Crystal record: LiNiMo2O8 (C2/c)

The starting structure is that of LiCrW2O8 (C2/c), with Cr replaced by Ni, and W replaced by Mo.

VASP relaxed the atoms and the lattice in PBE+U, with PBE PAW potentials (Li_sv, O, Ni_pv, Mo_pv), a 520 eV cutoff, Gaussian smearing of 0.05 eV, U = 6.2 eV on Ni d, U = 4.38 eV on Mo d and 3×3×5 k-points along the computed cell's own vectors. r2SCAN was run once at that geometry, with no U, from the same starting spins. The spins are collinear and spin–orbit coupling is left out, so no moment has an orbital part. An atom's moment is the part within a sphere round it, so the atoms' moments needn't add up to the cell's. In a test, such moments on V to Ni lay typically 0.2 to 0.4 μB from measured ordered moments. In a test, a search of spin orders like the one below ended with antiparallel spins for three in four known antiferromagnets, and with parallel ones for seven in eight ferromagnets.

Computing times, on virtual CPUs of a shared Intel Xeon server
Method | k-points | Work | Runs | Total CPU time
PBE+U (VASP) | 3×3×5 | 1 cell of 24 atoms, relaxed | 10 | 6.9 h
r2SCAN (VASP) | 3×3×5 | 1 cell of 24 atoms, fixed geometry | 1 | 52 min
A total includes any relaxation, mostly from another method's geometry, and further runs for band edges, spin states, other properties or references, whose cells and meshes can differ.

A machine-learned potential finds that the relaxed structure, once disturbed, distorts and gains about 8 meV per atom or more. In a metal, r2SCAN tends to overstate moments. The PBE+U formation energy is against the pure elements, each relaxed by the same method but with no U on Ni or Mo. It includes the fitted corrections of Wang et al. (2021) that the Materials Project uses: −0.687 eV for each O, −2.541 eV for each Ni and −3.202 eV for each Mo. In a test on known compounds, such values lay typically 0.05 eV per atom from measured enthalpies, and over 0.18 in one case of ten. It doesn't show whether the crystal is stable against other compounds.

Net spin moment of the 24-atom cell: PBE+U gives 6.00 μB, r2SCAN gives 6.00 μB
Formation energy: PBE+U gives −1.849 eV/atom
Volume: PBE+U gives 11.19 Å³ per atom

In PBE+U the state given has parallel spins, and no gap or one of under 0.1 eV. Its spins started with sizes of 3 μB on Ni and 1 μB on Mo. The crystal was first relaxed from a start with parallel spins, and one other pattern of signs was then tried at that geometry. The first state is the one given. The other had antiparallel spins that cancel, and lay 81 meV per atom of Ni above it. An order that wasn't tried may lie lower. The relaxation kept the symmetry of the atoms and their starting spins. Any distortions of under 0.02 Å were then averaged out.

The crystal is monoclinic, C2/c (No. 15), with a = 9.308 Å, b = 11.689 Å, c = 4.937 Å, β = 90.6°. These and the sites are of the conventional cell, and the computed one has 24 atoms.

Element | Site | Position | Spin moment in PBE+U (μB) | Spin moment in r2SCAN (μB)
Li | 4e | 0, 0.1574, 3/4 | 0.00 | 0.00
O | 8f | 0.1318, 0.4435, 0.0740 | 0.31 | 0.32
O | 8f | 0.1214, 0.6840, 0.0946 | 0.05 | 0.08
O | 8f | 0.1494, 0.0519, 0.5642 | 0.10 | 0.08
O | 8f | 0.1251, 0.1874, 0.1034 | 0.04 | 0.05
Ni | 4e | 0, 0.3273, 1/4 | 1.82 | 1.83
Mo | 8f | 0.2503, 0.0929, 0.2536 | −0.01 | −0.02